Relaxed structures: CsKBr2

Films of CsKBr2 with (11-20) faces were cut to different thicknesses. Each has the bulk's composition, and bare surfaces. Indices refer to the conventional cell of the ordered crystal (R-3m). On the cubic axes of the simpler crystal in which K and Cs aren't told apart, (11-20) is of the type {110}. The in-plane lattice was held at the bulk's, and all atoms relaxed.

The (11-20) surface of CsKBr2 (R-3m), 5.0 Å film, relaxed in PBE (VASP):
8
Lattice="8.6779 -0.0017 0 -2.845 8.1247 0 0 0 15.4809" pbc="T T F"
Cs 4.339 -0.001 6.416
Br 1.31 2.214 6.589
Br 4.523 5.909 6.589
K -1.422 4.062 7.049
K 0 0 8.432
Br 5.946 1.847 8.892
Br -0.113 6.276 8.892
Cs 2.916 4.062 9.065

The (11-20) surface of CsKBr2 (R-3m), 7.4 Å film, relaxed in PBE (VASP):
12
Lattice="8.6779 -0.0017 0 -2.845 8.1247 0 0 0 17.9618" pbc="T T F"
Cs 4.339 -0.001 6.393
Br 1.185 2.056 6.56
Br 4.648 6.068 6.56
K -1.422 4.062 6.847
K 0 0 8.981
Br 5.889 1.956 8.981
Cs 2.916 4.062 8.981
Br -0.056 6.167 8.981
K -1.422 4.062 11.115
Br 1.185 2.056 11.402
Br 4.648 6.068 11.402
Cs 4.339 -0.001 11.569

The (11-20) surface of CsKBr2 (R-3m), 9.9 Å film, relaxed in PBE (VASP):
16
Lattice="8.6779 -0.0017 0 -2.845 8.1247 0 0 0 20.4427" pbc="T T F"
Cs 4.339 -0.001 6.417
Br 1.216 2.046 6.53
Br 4.617 6.077 6.53
K -1.422 4.062 6.861
K 0 0 8.813
Br 5.943 1.989 8.932
Cs 2.916 4.062 8.883
Br -0.11 6.134 8.932
Br 1.312 2.071 11.511
Br 4.521 6.052 11.511
Cs 4.339 -0.001 11.56
K -1.422 4.062 11.629
K 0 0 13.581
Br 6.04 2.014 13.913
Br -0.207 6.109 13.913
Cs 2.916 4.062 14.026
